Monoclinic TiCu2Al3 from first principles

The starting structure is that of Al (Fm-3m), with 1/3 of the Al replaced by Cu and 1/6 of the Al replaced by Ti in one ordered arrangement.

We optimised the atoms and lattice with plane-wave r2SCAN, keeping the symmetry. For comparison we relaxed it with the hybrid HSE06.

Computing times, on virtual CPUs of a shared AMD EPYC server
Method | k-points | One run
r2SCAN | 10×13×6 | 1.9 min on 1 CPU
r2SCAN+SOC | 10×13×6 | 2.1 min on 2 CPUs
HSE06 | 8×11×5 | 1.8 min on 4 CPUs
One run is the wall time to compute the 6-atom cell from scratch, at fixed geometry with those k-points, plus any analysis of its bands, orbitals and charges, which differs between methods.

The plasma energy is the unscreened one, from the bands' slopes on the Fermi surface, which was sampled on a fine grid of its own, and not on the k-mesh. It is not the plasmon's energy, which is shifted by transitions between bands. Among metals that have been measured, Drude fits to optical data mostly come within 10% of such values for simple and noble metals. They are up to about 40% lower for transition metals and their compounds, and lower still for strongly correlated ones. The mean over directions is a root mean square. The resistivity is only the part that phonons cause in a perfect, ordered crystal, by the Boltzmann equation with harmonic phonons and no thermal expansion. In tests, half of 74 compounds measured 1.1 to 2 times r2SCAN's value, or 1.2 to 2.1 times PBEsol's, in part from their defects. A quarter measured more, carbides often several times as much, and a few about a third less than was computed. The mean over directions is the inverse of the mean conductivity, and is near a polycrystal's value. HSE06 tends to make a metal's bands too wide and its moments too large, so a GGA is often nearer to measurement.

data_TiCu2Al3
_symmetry_space_group_name_H-M 'Pm'
_symmetry_Int_Tables_number 6
_cell_length_a 4.208
_cell_length_b 3.022
_cell_length_c 6.861
_cell_angle_alpha 90
_cell_angle_beta 103.02
_cell_angle_gamma 90
loop_
_atom_site_label
_atom_site_fract_x
_atom_site_fract_y
_atom_site_fract_z
Al1 0.9491 0 0.9899
Al2 0.2201 0.5 0.3457
Al3 0.3496 0 0.7072
Ti1 0.8255 0.5 0.6409
Cu1 0.4502 0.5 0.0121
Cu2 0.7055 0 0.3042

Property | Method and value
Formation energy (eV/atom) | r2SCAN gives −0.253, HSE06 gives −0.244
Volume per atom (Å³) | r2SCAN gives 14.17, HSE06 gives 14.40
Resistivity from phonons at 300 K (mean over directions), in μΩ cm | r2SCAN gives 14.1
Drude plasma energy (mean over directions), in eV | r2SCAN gives 4.92

It has no band gap in r2SCAN. It has none in HSE06 either. The force field EAM has no result, as it relaxes the crystal to another structure.

At 0 K, r2SCAN finds no imaginary vibration in a supercell of 144 atoms.